Relaxed structures: Sn8Ge3Si5

In Sn8Ge3Si5, one Sn atom in 16 (site 7 of 8) was replaced by In, Pb or Bi. All runs used one cell of 32 atoms, in which the atoms and the lattice relaxed.

In substituting for Sn (site 7 of 8) in Sn8Ge3Si5 (Pm), 1 in 16, relaxed in r2SCAN:
32
Lattice="0 -8.3872 0 8.571 0 -0.0059 4.2775 4.1936 12.2213" pbc="T T T"
Si 6.331 0 1.099
Si 6.341 -4.194 1.159
Sn 2.19 -4.194 1.575
Sn 2.191 0 1.638
Sn 8.27 0 2.835
Sn 8.311 -4.194 2.867
Sn 4.532 -4.194 3.049
In 4.576 0 2.976
Sn 8.327 -6.301 4.701
Sn 8.327 -2.086 4.701
Sn 4.515 -6.348 4.85
Sn 4.515 -2.04 4.85
Sn 10.67 -2.105 6.219
Sn 10.67 2.105 6.219
Si 6.475 -2.11 6.512
Si 6.475 2.11 6.512
Ge 10.666 -4.194 7.807
Ge 6.483 0 7.835
Ge 10.667 0 7.791
Ge 6.486 -4.194 7.865
Si 4.24 -4.194 9.041
Si 4.247 0 9.012
Si 8.634 -4.194 9.217
Si 8.628 0 9.202
Sn 4.155 -2.082 10.536
Ge 8.696 -2.093 10.545
Sn 4.155 2.082 10.536
Ge 8.696 2.093 10.545
Sn 6.513 -2.127 12.024
Sn 6.513 2.127 12.024
Si 10.605 -2.092 12.071
Si 10.605 2.092 12.071

In substituting for Sn (site 7 of 8) in Sn8Ge3Si5 (Pm), 1 in 16, relaxed in PBEsol:
32
Lattice="0 -8.3508 0 8.5448 0 -0.0066 4.2633 4.1754 12.1776" pbc="T T T"
Si 6.313 -4.175 1.141
Si 6.308 0 1.069
Sn 2.19 -4.175 1.579
Sn 2.194 0 1.66
Sn 8.277 -4.175 2.842
Sn 8.229 0 2.813
Sn 4.532 -4.175 3.049
In 4.593 0 2.968
Sn 8.284 -6.274 4.68
Sn 8.284 -2.077 4.68
Sn 4.508 -6.327 4.843
Sn 4.508 -2.024 4.843
Sn 10.629 -2.096 6.184
Sn 10.629 2.096 6.184
Si 6.458 -2.102 6.507
Si 6.458 2.102 6.507
Ge 10.631 -4.175 7.776
Ge 6.47 0 7.819
Ge 10.631 0 7.761
Ge 6.469 -4.175 7.854
Si 4.226 -4.175 9.003
Si 4.236 0 8.97
Si 8.609 -4.175 9.183
Si 8.601 0 9.168
Sn 4.138 -2.071 10.496
Ge 8.668 -2.083 10.5
Sn 4.138 2.071 10.496
Ge 8.668 2.083 10.5
Sn 6.492 -2.126 11.982
Si 10.569 -2.079 12.021
Sn 6.492 2.126 11.982
Si 10.569 2.079 12.021

Pb substituting for Sn (site 7 of 8) in Sn8Ge3Si5 (Pm), 1 in 16, relaxed in r2SCAN:
32
Lattice="0 -8.4863 0 8.606 0 -0.0129 4.2849 4.2432 12.1235" pbc="T T T"
Si 6.38 -4.243 1.129
Si 6.395 0 1.093
Sn 2.145 0 1.536
Sn 2.181 -4.243 1.566
Sn 8.318 0 2.845
Sn 8.334 -4.243 2.851
Sn 4.551 -4.243 2.986
Pb 4.543 0 3.005
Sn 8.355 -6.365 4.649
Sn 8.355 -2.121 4.649
Sn 4.52 -6.322 4.832
Sn 4.52 -2.164 4.832
Sn 10.692 -2.129 6.17
Sn 10.692 2.129 6.17
Si 6.511 -2.13 6.464
Si 6.511 2.13 6.464
Ge 10.704 -4.243 7.74
Ge 10.711 0 7.72
Ge 6.507 -4.243 7.8
Ge 6.498 0 7.781
Si 4.25 0 8.949
Si 4.251 -4.243 8.966
Si 8.668 -4.243 9.137
Si 8.668 0 9.117
Ge 8.735 -2.117 10.443
Ge 8.735 2.117 10.443
Sn 4.164 -2.113 10.45
Sn 4.164 2.113 10.45
Sn 6.546 -2.112 11.911
Sn 6.546 2.112 11.911
Si 10.639 -2.116 11.973
Si 10.639 2.116 11.973

Pb substituting for Sn (site 7 of 8) in Sn8Ge3Si5 (Pm), 1 in 16, relaxed in PBEsol:
32
Lattice="0 -8.435 0 8.5954 0 -0.0146 4.2772 4.2175 12.0804" pbc="T T T"
Si 6.37 -4.217 1.102
Si 6.384 0 1.064
Sn 2.173 -4.217 1.58
Sn 2.149 0 1.558
Sn 8.306 -4.217 2.829
Sn 8.293 0 2.819
Sn 4.558 -4.217 2.965
Pb 4.561 0 2.996
Sn 8.327 -6.328 4.632
Sn 8.327 -2.107 4.632
Sn 4.522 -6.277 4.835
Sn 4.522 -2.158 4.835
Sn 10.669 -2.116 6.133
Sn 10.669 2.116 6.133
Si 6.508 -2.118 6.464
Si 6.508 2.118 6.464
Ge 10.687 -4.217 7.713
Ge 10.695 0 7.692
Ge 6.503 -4.217 7.793
Ge 6.492 0 7.771
Si 4.246 -4.217 8.922
Si 4.246 0 8.907
Si 8.656 -4.217 9.103
Si 8.655 0 9.08
Sn 4.155 -2.102 10.411
Ge 8.726 -2.103 10.397
Sn 4.155 2.102 10.411
Ge 8.726 2.103 10.397
Sn 6.538 -2.101 11.861
Si 10.624 -2.102 11.921
Sn 6.538 2.101 11.861
Si 10.624 2.102 11.921

Bi substituting for Sn (site 7 of 8) in Sn8Ge3Si5 (Pm), 1 in 16, relaxed in r2SCAN:
32
Lattice="0 -8.5606 0 8.6302 0 -0.0167 4.2915 4.2803 12.0407" pbc="T T T"
Si 6.408 -4.28 1.09
Si 6.439 0 1.056
Sn 2.092 0 1.442
Sn 2.18 -4.28 1.549
Sn 8.35 -4.28 2.823
Sn 4.574 -4.28 2.938
Sn 8.332 0 2.854
Bi 4.521 0 2.989
Sn 8.371 -6.407 4.611
Sn 8.371 -2.154 4.611
Sn 4.527 -6.322 4.83
Sn 4.527 -2.239 4.83
Sn 10.703 -2.138 6.143
Sn 10.703 2.138 6.143
Si 6.541 -2.136 6.44
Si 6.541 2.136 6.44
Ge 6.52 -4.28 7.745
Ge 10.742 -4.28 7.683
Ge 10.743 0 7.68
Ge 6.516 0 7.751
Si 4.265 -4.28 8.899
Si 4.258 0 8.904
Si 8.696 -4.28 9.062
Si 8.698 0 9.059
Sn 4.168 -2.143 10.379
Ge 8.768 -2.139 10.35
Sn 4.168 2.143 10.379
Ge 8.768 2.139 10.35
Sn 6.575 -2.102 11.812
Sn 6.575 2.102 11.812
Si 10.66 -2.131 11.897
Si 10.66 2.131 11.897

Bi substituting for Sn (site 7 of 8) in Sn8Ge3Si5 (Pm), 1 in 16, relaxed in PBEsol:
32
Lattice="0 -8.5261 0 8.6114 0 -0.0169 4.2818 4.263 11.9766" pbc="T T T"
Si 6.417 0 1.035
Si 6.392 -4.263 1.058
Sn 2.092 0 1.448
Sn 2.176 -4.263 1.562
Sn 8.315 -4.263 2.798
Sn 8.301 0 2.826
Sn 4.583 -4.263 2.918
Bi 4.525 0 2.981
Sn 8.336 -6.382 4.587
Sn 8.336 -2.144 4.587
Sn 4.527 -6.289 4.818
Sn 4.527 -2.237 4.818
Sn 10.674 -2.129 6.096
Sn 10.674 2.129 6.096
Si 6.531 -2.126 6.431
Si 6.531 2.126 6.431
Ge 10.717 -4.263 7.639
Ge 10.721 0 7.638
Ge 6.509 -4.263 7.718
Ge 6.504 0 7.731
Si 4.259 -4.263 8.842
Si 4.251 0 8.856
Si 8.675 -4.263 9.01
Si 8.679 0 9.006
Sn 4.157 -2.138 10.327
Ge 8.751 -2.13 10.283
Sn 4.157 2.138 10.327
Ge 8.751 2.13 10.283
Sn 6.565 -2.089 11.745
Sn 6.565 2.089 11.745
Si 10.632 -2.125 11.827
Si 10.632 2.125 11.827
